Monoclinic Sr3Ca3Si10 from first principles

This crystal was built from Sr3Sn5 (Cmcm) by replacing 50% of the Sr by Ca in an ordered pattern, then replacing Sn by Si.

Method
Structure relaxed by r2SCAN in our DFT code. Relaxed separately: the hybrid HSE06 (our DFT code), PBEsol (our DFT code) and the machine-learned potential PET-OMat-S.

Computing times, on virtual CPUs of a shared AMD EPYC server
Method | k-points | One run
r2SCAN (our DFT code) | 6×6×4 | 2.6 min on 2 CPUs
r2SCAN (VASP) | 6×6×4 | not given
PBEsol (our DFT code) | 6×6×4 | 2.3 min on 1 CPU
HSE06 (our DFT code) | 6×6×4 | 2.3 min on 8 CPUs
HSE12s (our DFT code) | 6×6×4 | 2.3 min on 8 CPUs
PET-OMat-S | n/a | under 1 s on 1 CPU
One run is the wall time to compute the 16-atom cell from scratch, at fixed geometry with those k-points, plus any analysis of its bands, orbitals and charges, which differs between methods.

HSE06 tends to make a metal's bands too wide and its moments too large, so a GGA is often nearer to measurement. The density of states is a broadened average over interpolated bands, and can be 20% or more from the value at the Fermi level itself.

Structure
data_Sr3Ca3Si10
_symmetry_space_group_name_H-M 'C2'
_symmetry_Int_Tables_number 5
_cell_length_a 7.893
_cell_length_b 9.624
_cell_length_c 9.693
_cell_angle_alpha 90
_cell_angle_beta 90.07
_cell_angle_gamma 90
loop_
_atom_site_label
_atom_site_fract_x
_atom_site_fract_y
_atom_site_fract_z
Sr1 0.1636 0.9998 0.2504
Ca1 0 0.7053 0
Ca2 0 0.2951 0
Ca3 0 0.2952 0.5
Sr2 0 0.7072 0.5
Si1 0.0754 0.5004 0.246
Si2 0.301 0.4982 0.4255
Si3 0.3022 0.5006 0.0681
Si4 0.2897 0.3179 0.2445
Si5 0.205 0.1816 0.7522

Stability
At 0 K, PET-OMat-S finds no imaginary vibration in a supercell of 64 atoms.

Properties
Method | Formation energy (eV/atom) | Volume per atom (Å³) | Bulk modulus (GPa) | Density of states within 0.4 eV of E_F (states/eV per atom)
r2SCAN | −0.396 | 23.01 | n/a | 0.34
HSE06 | −0.328 | 22.92 | n/a | 0.31
PBEsol | −0.418 | 22.04 | n/a | 0.35
PET-OMat-S | −0.339 | 23.09 | 44 | n/a

It has no band gap in r2SCAN. It has none in HSE06 or HSE12s either.